Relaxed structures: GeSi5N8

In GeSi5N8, every Si atom was replaced by Sn or Hf. Each began in the structure of GeSi5N8, and the atoms and the lattice relaxed within its symmetry.

GeSi5N8 (Pm), relaxed in PBEsol (VASP):
{"group": "Pm", "cell": {"a": 7.678, "b": 2.939, "c": 7.701, "beta": 119.78}, "sites": [["Ge", "1a", 0.2319, 0, 0.8276], ["N", "1a", 0.3344, 0, 0.3054], ["N", "1a", 0.337, 0, 0.6608], ["N", "1a", 0.699, 0, 0.0289], ["N", "1a", 0.9594, 0, 0.6593], ["N", "1b", 0.0296, 0.5, 0.3275], ["N", "1b", 0.3021, 0.5, 0.983], ["N", "1b", 0.6664, 0.5, 0.3319], ["N", "1b", 0.6719, 0.5, 0.7013], ["Si", "1a", 0.1737, 0, 0.4044], ["Si", "1a", 0.5962, 0, 0.768], ["Si", "1b", 0.4097, 0.5, 0.2393], ["Si", "1b", 0.7674, 0.5, 0.1732], ["Si", "1b", 0.8212, 0.5, 0.5894]]}

GeHf5N8 (Pm), relaxed in PBEsol (VASP):
{"group": "Pm", "cell": {"a": 7.977, "b": 3.47, "c": 8.48, "beta": 116.43}, "sites": [["Ge", "1a", 0.8716, 0, 0.2212], ["Hf", "1a", 0.4648, 0, 0.1522], ["Hf", "1a", 0.7016, 0, 0.5721], ["Hf", "1b", 0.1211, 0.5, 0.7831], ["Hf", "1b", 0.2924, 0.5, 0.423], ["Hf", "1b", 0.5468, 0.5, 0.853], ["N", "1a", 0.379, 0, 0.3497], ["N", "1a", 0.656, 0, 0.9956], ["N", "1a", 0.7327, 0, 0.3456], ["N", "1a", 0.9788, 0, 0.7455], ["N", "1b", 0.0012, 0.5, 0.2495], ["N", "1b", 0.2775, 0.5, 0.6555], ["N", "1b", 0.3645, 0.5, 0.0128], ["N", "1b", 0.6118, 0.5, 0.6413]]}
